Relaxed structures: La3RuZn2

Biaxial strain was applied to La3RuZn2 in the (001) plane. Positive strain is tensile. The atoms and the rest of the lattice relaxed, so that the only stress is the imposed one.

La3RuZn2 (P4/mmm), relaxed in PBEsol (our DFT code):
{"group": "P4/mmm", "cell": {"a": 3.565, "c": 11.335}, "sites": [["La", "1a", 0, 0, 0], ["La", "2g", 0, 0, 0.3495], ["Ru", "1d", 0.5, 0.5, 0.5], ["Zn", "2h", 0.5, 0.5, 0.1666]]}

La3RuZn2 (P4/mmm), relaxed in OFR2 (VASP):
{"group": "P4/mmm", "cell": {"a": 3.591, "c": 11.307}, "sites": [["La", "1a", 0, 0, 0], ["La", "2g", 0, 0, 0.3489], ["Ru", "1d", 0.5, 0.5, 0.5], ["Zn", "2h", 0.5, 0.5, 0.1659]]}

La3RuZn2 (P4/mmm), relaxed in HSE06 (our DFT code):
{"group": "P4/mmm", "cell": {"a": 3.618, "c": 11.7}, "sites": [["La", "1a", 0, 0, 0], ["La", "2g", 0, 0, 0.3513], ["Ru", "1d", 0.5, 0.5, 0.5], ["Zn", "2h", 0.5, 0.5, 0.1669]]}

La3RuZn2 (P4/mmm), relaxed in HISS (our DFT code):
{"group": "P4/mmm", "cell": {"a": 3.636, "c": 11.65}, "sites": [["La", "1a", 0, 0, 0], ["La", "2g", 0, 0, 0.3504], ["Ru", "1d", 0.5, 0.5, 0.5], ["Zn", "2h", 0.5, 0.5, 0.1673]]}

La3RuZn2 (P4/mmm), -0.8% biaxial strain in the (001) plane, relaxed in r2SCAN (our DFT code):
{"group": "P4/mmm", "cell": {"a": 3.605, "c": 11.564}, "sites": [["La", "1a", 0, 0, 0], ["La", "2g", 0, 0, 0.3498], ["Ru", "1d", 0.5, 0.5, 0.5], ["Zn", "2h", 0.5, 0.5, 0.1659]]}

La3RuZn2 (P4/mmm), -0.8% biaxial strain in the (001) plane, relaxed in PBEsol (our DFT code):
{"group": "P4/mmm", "cell": {"a": 3.538, "c": 11.459}, "sites": [["La", "1a", 0, 0, 0], ["La", "2g", 0, 0, 0.3499], ["Ru", "1d", 0.5, 0.5, 0.5], ["Zn", "2h", 0.5, 0.5, 0.1665]]}

La3RuZn2 (P4/mmm), -0.8% biaxial strain in the (001) plane, relaxed in OFR2 (VASP):
{"group": "P4/mmm", "cell": {"a": 3.562, "c": 11.412}, "sites": [["La", "1a", 0, 0, 0], ["La", "2g", 0, 0, 0.3492], ["Ru", "1d", 0.5, 0.5, 0.5], ["Zn", "2h", 0.5, 0.5, 0.1659]]}

La3RuZn2 (P4/mmm), -0.8% biaxial strain in the (001) plane, relaxed in HSE06 (our DFT code):
{"group": "P4/mmm", "cell": {"a": 3.589, "c": 11.8}, "sites": [["La", "1a", 0, 0, 0], ["La", "2g", 0, 0, 0.3517], ["Ru", "1d", 0.5, 0.5, 0.5], ["Zn", "2h", 0.5, 0.5, 0.1669]]}

La3RuZn2 (P4/mmm), -0.8% biaxial strain in the (001) plane, relaxed in HISS (our DFT code):
{"group": "P4/mmm", "cell": {"a": 3.607, "c": 11.755}, "sites": [["La", "1a", 0, 0, 0], ["La", "2g", 0, 0, 0.351], ["Ru", "1d", 0.5, 0.5, 0.5], ["Zn", "2h", 0.5, 0.5, 0.1672]]}

La3RuZn2 (P4/mmm), -1.6% biaxial strain in the (001) plane, relaxed in r2SCAN (our DFT code):
{"group": "P4/mmm", "cell": {"a": 3.576, "c": 11.682}, "sites": [["La", "1a", 0, 0, 0], ["La", "2g", 0, 0, 0.3504], ["Ru", "1d", 0.5, 0.5, 0.5], ["Zn", "2h", 0.5, 0.5, 0.1659]]}

La3RuZn2 (P4/mmm), -1.6% biaxial strain in the (001) plane, relaxed in PBEsol (our DFT code):
{"group": "P4/mmm", "cell": {"a": 3.509, "c": 11.592}, "sites": [["La", "1a", 0, 0, 0], ["La", "2g", 0, 0, 0.3504], ["Ru", "1d", 0.5, 0.5, 0.5], ["Zn", "2h", 0.5, 0.5, 0.1666]]}

La3RuZn2 (P4/mmm), -1.6% biaxial strain in the (001) plane, relaxed in OFR2 (VASP):
{"group": "P4/mmm", "cell": {"a": 3.534, "c": 11.554}, "sites": [["La", "1a", 0, 0, 0], ["La", "2g", 0, 0, 0.3498], ["Ru", "1d", 0.5, 0.5, 0.5], ["Zn", "2h", 0.5, 0.5, 0.1658]]}

La3RuZn2 (P4/mmm), -1.6% biaxial strain in the (001) plane, relaxed in HSE06 (our DFT code):
{"group": "P4/mmm", "cell": {"a": 3.56, "c": 11.901}, "sites": [["La", "1a", 0, 0, 0], ["La", "2g", 0, 0, 0.3521], ["Ru", "1d", 0.5, 0.5, 0.5], ["Zn", "2h", 0.5, 0.5, 0.1669]]}

La3RuZn2 (P4/mmm), -1.6% biaxial strain in the (001) plane, relaxed in HISS (our DFT code):
{"group": "P4/mmm", "cell": {"a": 3.578, "c": 11.854}, "sites": [["La", "1a", 0, 0, 0], ["La", "2g", 0, 0, 0.3514], ["Ru", "1d", 0.5, 0.5, 0.5], ["Zn", "2h", 0.5, 0.5, 0.1672]]}

La3RuZn2 (P4/mmm), -2.4% biaxial strain in the (001) plane, relaxed in r2SCAN (our DFT code):
{"group": "P4/mmm", "cell": {"a": 3.547, "c": 11.802}, "sites": [["La", "1a", 0, 0, 0], ["La", "2g", 0, 0, 0.3509], ["Ru", "1d", 0.5, 0.5, 0.5], ["Zn", "2h", 0.5, 0.5, 0.1659]]}

La3RuZn2 (P4/mmm), -2.4% biaxial strain in the (001) plane, relaxed in PBEsol (our DFT code):
{"group": "P4/mmm", "cell": {"a": 3.481, "c": 11.727}, "sites": [["La", "1a", 0, 0, 0], ["La", "2g", 0, 0, 0.3511], ["Ru", "1d", 0.5, 0.5, 0.5], ["Zn", "2h", 0.5, 0.5, 0.1667]]}

La3RuZn2 (P4/mmm), -2.4% biaxial strain in the (001) plane, relaxed in OFR2 (VASP):
{"group": "P4/mmm", "cell": {"a": 3.505, "c": 11.664}, "sites": [["La", "1a", 0, 0, 0], ["La", "2g", 0, 0, 0.3502], ["Ru", "1d", 0.5, 0.5, 0.5], ["Zn", "2h", 0.5, 0.5, 0.1661]]}

La3RuZn2 (P4/mmm), -2.4% biaxial strain in the (001) plane, relaxed in HSE06 (our DFT code):
{"group": "P4/mmm", "cell": {"a": 3.531, "c": 12.002}, "sites": [["La", "1a", 0, 0, 0], ["La", "2g", 0, 0, 0.3525], ["Ru", "1d", 0.5, 0.5, 0.5], ["Zn", "2h", 0.5, 0.5, 0.1668]]}

La3RuZn2 (P4/mmm), -2.4% biaxial strain in the (001) plane, relaxed in HISS (our DFT code):
{"group": "P4/mmm", "cell": {"a": 3.549, "c": 11.952}, "sites": [["La", "1a", 0, 0, 0], ["La", "2g", 0, 0, 0.3519], ["Ru", "1d", 0.5, 0.5, 0.5], ["Zn", "2h", 0.5, 0.5, 0.1671]]}

La3RuZn2 (P4/mmm), -2.4% biaxial strain in the (001) plane, other dimensions held, relaxed in r2SCAN (our DFT code):
{"group": "P4/mmm", "cell": {"a": 3.547, "c": 11.447}, "sites": [["La", "1a", 0, 0, 0], ["La", "2g", 0, 0, 0.3484], ["Ru", "1d", 0.5, 0.5, 0.5], ["Zn", "2h", 0.5, 0.5, 0.1661]]}

La3RuZn2 (P4/mmm), -2.4% biaxial strain in the (001) plane, other dimensions held, relaxed in PBEsol (our DFT code):
{"group": "P4/mmm", "cell": {"a": 3.481, "c": 11.326}, "sites": [["La", "1a", 0, 0, 0], ["La", "2g", 0, 0, 0.3482], ["Ru", "1d", 0.5, 0.5, 0.5], ["Zn", "2h", 0.5, 0.5, 0.1666]]}

La3RuZn2 (P4/mmm), -2.4% biaxial strain in the (001) plane, other dimensions held, relaxed in OFR2 (VASP):
{"group": "P4/mmm", "cell": {"a": 3.505, "c": 11.308}, "sites": [["La", "1a", 0, 0, 0], ["La", "2g", 0, 0, 0.3478], ["Ru", "1d", 0.5, 0.5, 0.5], ["Zn", "2h", 0.5, 0.5, 0.1659]]}

La3RuZn2 (P4/mmm), -2.4% biaxial strain in the (001) plane, other dimensions held, relaxed in HSE06 (our DFT code):
{"group": "P4/mmm", "cell": {"a": 3.531, "c": 11.698}, "sites": [["La", "1a", 0, 0, 0], ["La", "2g", 0, 0, 0.3502], ["Ru", "1d", 0.5, 0.5, 0.5], ["Zn", "2h", 0.5, 0.5, 0.1669]]}

La3RuZn2 (P4/mmm), -2.4% biaxial strain in the (001) plane, other dimensions held, relaxed in HISS (our DFT code):
{"group": "P4/mmm", "cell": {"a": 3.549, "c": 11.648}, "sites": [["La", "1a", 0, 0, 0], ["La", "2g", 0, 0, 0.3494], ["Ru", "1d", 0.5, 0.5, 0.5], ["Zn", "2h", 0.5, 0.5, 0.1672]]}
